Relaxed structures: Pb2MgSn2S5

In Pb2MgSn2S5, every S atom was replaced by Se or Te. Each began in the structure of Pb2MgSn2S5, and the atoms and the lattice relaxed within its symmetry.

Pb2MgSn2Se5 (R-3m), relaxed in PBEsol (VASP):
{"group": "R-3m", "cell": {"a": 4.191, "c": 51.474}, "sites": [["Mg", "3a", 0, 0, 0], ["Pb", "6c", 0, 0, 0.202], ["Se", "3b", 0, 0, 0.5], ["Se", "6c", 0, 0, 0.0957], ["Se", "6c", 0, 0, 0.3055], ["Sn", "6c", 0, 0, 0.3959]]}

Pb2MgSn2Te5 (R-3m), relaxed in PBEsol (VASP):
{"group": "R-3m", "cell": {"a": 4.451, "c": 54.312}, "sites": [["Mg", "3a", 0, 0, 0], ["Pb", "6c", 0, 0, 0.2019], ["Sn", "6c", 0, 0, 0.3966], ["Te", "3b", 0, 0, 0.5], ["Te", "6c", 0, 0, 0.0962], ["Te", "6c", 0, 0, 0.3043]]}

Pb2MgSn2Se5 (R-3m), held on the lattice of Pb2MgSn2S5, relaxed in r2SCAN (VASP):
{"group": "R-3m", "cell": {"a": 4.066, "c": 50.44}, "sites": [["Mg", "3a", 0, 0, 0], ["Pb", "6c", 0, 0, 0.2022], ["Se", "3b", 0, 0, 0.5], ["Se", "6c", 0, 0, 0.0951], ["Se", "6c", 0, 0, 0.306], ["Sn", "6c", 0, 0, 0.3954]]}

Pb2MgSn2Se5 (R-3m), held on the lattice of Pb2MgSn2S5, relaxed in PBEsol (VASP):
{"group": "R-3m", "cell": {"a": 4.03, "c": 49.794}, "sites": [["Mg", "3a", 0, 0, 0], ["Pb", "6c", 0, 0, 0.2022], ["Se", "3b", 0, 0, 0.5], ["Se", "6c", 0, 0, 0.0951], ["Se", "6c", 0, 0, 0.306], ["Sn", "6c", 0, 0, 0.3954]]}
